Relaxed structures: Pd2InSb

Films of Pd2InSb with (001) faces were cut to different thicknesses. Each has the bulk's composition, and bare surfaces. Indices refer to the conventional cell of the ordered crystal (P21/c). The in-plane lattice was held at the bulk's, and all atoms relaxed.

Pd2InSb (P21/c), relaxed in PBEsol:
{"group": "P2_1/c", "cell": {"a": 7.931, "b": 6.239, "c": 6.144, "beta": 90.11}, "sites": [["In", "4e", 0.3774, 0.6098, 0.6901], ["Pd", "4e", 0.1135, 0.6882, 0.987], ["Pd", "4e", 0.369, 0.18, 0.5118], ["Sb", "4e", 0.1339, 0.0877, 0.8123]]}

The (001) surface of Pd2InSb (P21/c), 6.1 Å film, relaxed in PBEsol:
16
Lattice="7.9306 0 0 0 6.2386 0 0 0 18.4072" pbc="T T F"
Sb 1.245 2.694 6.511
In 5.042 1.775 6.769
Pd 7.448 1.172 7.785
Pd 1.016 5.106 7.755
Pd 5.191 5.561 7.814
Pd 2.76 1.048 7.907
In 3.254 3.888 8.43
Sb 6.886 3.71 8.454
Sb 1.026 0.591 9.953
In 4.658 0.769 9.977
Pd 5.152 4.168 10.5
Pd 2.721 2.442 10.593
Pd 0.464 4.291 10.622
Pd 6.897 1.987 10.652
In 2.87 4.894 11.638
Sb 6.667 5.813 11.896

The (001) surface of Pd2InSb (P21/c), 6.1 Å film, relaxed in r2SCAN:
16
Lattice="7.8938 0 0 0 6.3766 0 0 0 18.4072" pbc="T T F"
Sb 1.307 2.833 6.452
In 5.069 1.709 6.743
Pd 7.515 1.235 7.715
Pd 1.045 5.218 7.788
Pd 2.75 1.126 7.876
Pd 5.228 5.685 7.866
Sb 6.884 3.75 8.438
In 3.304 3.951 8.402
Sb 0.992 0.562 9.969
In 4.571 0.762 10.005
Pd 2.647 2.497 10.541
Pd 5.126 4.315 10.531
Pd 6.83 2.029 10.62
Pd 0.361 4.424 10.693
In 2.806 4.897 11.664
Sb 6.568 6.021 11.955

The (001) surface of Pd2InSb (P21/c), 9.2 Å film, relaxed in PBEsol:
24
Lattice="7.9306 0 0 0 6.2386 0 0 0 21.4791" pbc="T T F"
Sb 1.03 2.454 6.559
In 4.944 2.29 6.731
Pd 0.932 5.024 7.627
Pd 2.866 0.93 7.7
Pd 5.015 5.132 7.692
Pd 7.076 1.078 7.896
Sb 6.946 3.698 8.687
In 2.954 3.755 8.735
Sb 1.114 0.529 9.646
In 4.854 0.704 9.625
Pd 4.993 4.144 10.588
Pd 0.896 4.258 10.719
Pd 7.01 1.981 10.76
Pd 2.913 2.095 10.891
Sb 6.792 5.709 11.833
In 3.052 5.534 11.855
In 4.952 2.483 12.744
Sb 0.96 2.541 12.792
Pd 0.83 5.161 13.583
Pd 2.891 1.106 13.787
Pd 5.04 5.309 13.779
Pd 6.974 1.214 13.852
In 2.963 3.949 14.748
Sb 6.876 3.784 14.92

The (001) surface of Pd2InSb (P21/c), 12.3 Å film, relaxed in PBEsol:
32
Lattice="7.9306 0 0 0 6.2386 0 0 0 24.551" pbc="T T F"
Sb 1.056 2.415 6.631
In 4.876 2.364 6.727
Pd 0.879 5.036 7.673
Pd 5.057 5.171 7.7
Pd 2.9 0.903 7.76
Pd 7.008 1.082 7.85
Sb 6.916 3.676 8.718
In 2.972 3.871 8.75
Sb 1.048 0.603 9.609
In 4.902 0.739 9.64
Pd 4.999 4.225 10.634
Pd 0.888 4.334 10.693
Pd 2.905 2.104 10.821
Pd 7.018 2.042 10.859
Sb 6.836 5.75 11.843
In 3.008 5.594 11.867
In 4.892 2.475 12.684
Sb 1.064 2.63 12.708
Pd 0.881 5.161 13.692
Pd 4.995 5.224 13.731
Pd 2.9 1.106 13.917
Pd 7.012 1.215 13.858
Sb 6.852 3.722 14.942
In 2.998 3.858 14.911
Sb 0.984 0.556 15.833
In 4.928 0.751 15.801
Pd 0.892 4.201 16.701
Pd 5 4.022 16.791
Pd 7.02 1.917 16.878
Pd 2.843 2.052 16.851
In 3.023 5.484 17.824
Sb 6.843 5.534 17.92

The (001) surface of Pd2InSb (P21/c), 15.4 Å film, relaxed in PBEsol:
40
Lattice="7.9306 0 0 0 6.2386 0 0 0 27.623" pbc="T T F"
Sb 1.077 2.402 6.599
In 4.891 2.339 6.727
Pd 0.921 5.003 7.669
Pd 5.031 5.13 7.702
Pd 2.912 0.885 7.756
Pd 7.027 1.081 7.828
Sb 6.929 3.673 8.703
In 2.972 3.797 8.778
Sb 1.059 0.569 9.602
In 4.909 0.695 9.637
Pd 5.01 4.184 10.646
Pd 0.879 4.299 10.694
Pd 7.004 2.001 10.815
Pd 2.922 2.047 10.852
In 3.01 5.546 11.881
Sb 6.834 5.719 11.858
In 4.932 2.428 12.678
Sb 1.022 2.573 12.682
Pd 0.885 5.092 13.69
Pd 5 5.131 13.738
Pd 2.894 1.108 13.885
Pd 7.009 1.146 13.933
Sb 6.871 3.666 14.941
In 2.962 3.811 14.945
In 4.884 0.693 15.742
Sb 1.06 0.52 15.765
Pd 0.89 4.238 16.808
Pd 4.972 4.192 16.771
Pd 7.014 1.939 16.929
Pd 2.884 2.054 16.977
In 2.984 5.544 17.986
Sb 6.835 5.669 18.021
In 4.921 2.442 18.845
Sb 0.965 2.565 18.92
Pd 0.867 5.158 19.795
Pd 2.862 1.109 19.921
Pd 4.982 5.354 19.867
Pd 6.973 1.235 19.954
In 3.003 3.9 20.896
Sb 6.816 3.837 21.024

The (001) surface of Pd2InSb (P21/c), 15.4 Å film, relaxed in r2SCAN:
40
Lattice="7.8938 0 0 0 6.3766 0 0 0 27.623" pbc="T T F"
Sb 1.083 2.589 6.444
In 4.908 2.359 6.609
Pd 0.977 5.088 7.644
Pd 2.858 1.024 7.659
Pd 7.068 1.183 7.738
Pd 4.942 5.196 7.658
Sb 6.894 3.761 8.631
In 2.959 3.784 8.782
In 4.892 0.686 9.532
Sb 1.073 0.541 9.557
Pd 4.991 4.308 10.639
Pd 6.966 2.029 10.73
Pd 0.858 4.422 10.688
Pd 2.925 2.033 10.84
In 2.999 5.689 11.888
Sb 6.785 5.892 11.85
In 4.929 2.514 12.647
Sb 1.011 2.665 12.653
Pd 0.873 5.185 13.701
Pd 4.977 5.21 13.762
Pd 2.88 1.167 13.861
Pd 6.985 1.192 13.922
Sb 6.847 3.712 14.97
In 2.928 3.862 14.976
In 4.858 0.687 15.735
Sb 1.072 0.484 15.773
Pd 4.932 4.344 16.783
Pd 6.999 1.955 16.935
Pd 0.892 4.347 16.893
Pd 2.867 2.068 16.984
In 2.966 5.69 18.091
Sb 6.785 5.836 18.066
In 4.898 2.593 18.841
Sb 0.963 2.615 18.992
Pd 0.789 5.193 19.885
Pd 2.915 1.18 19.965
Pd 6.88 1.289 19.979
Pd 4.999 5.353 19.964
In 2.949 4.018 21.014
Sb 6.774 3.788 21.179
